Relaxed structures: InS

Sheets with different numbers of (0001) layers were taken from layered InS, stacked as in the bulk. Each sheet stands free in vacuum, and its atoms and in-plane lattice relaxed.

A sheet of InS (P63/mmc), 1 layer, relaxed in PBE+D3(BJ) (Quantum ESPRESSO):
4
Lattice="3.8668 0 0 -1.9334 3.3487 0 0 0 18.1638" pbc="T T F"
S 0 2.232 6.487
In 1.933 1.116 7.684
In 1.933 1.116 10.48
S 0 2.232 11.677

A sheet of InS (P63/mmc), 2 layers, relaxed in PBE+D3(BJ) (Quantum ESPRESSO):
8
Lattice="3.8715 0 0 -1.9358 3.3528 0 0 0 26.2569" pbc="T T F"
S 0 2.235 6.488
In 1.936 1.118 7.681
In 1.936 1.118 10.477
S 0 2.235 11.663
S 1.936 1.118 14.594
In 0 2.235 15.78
In 0 2.235 18.576
S 1.936 1.118 19.769
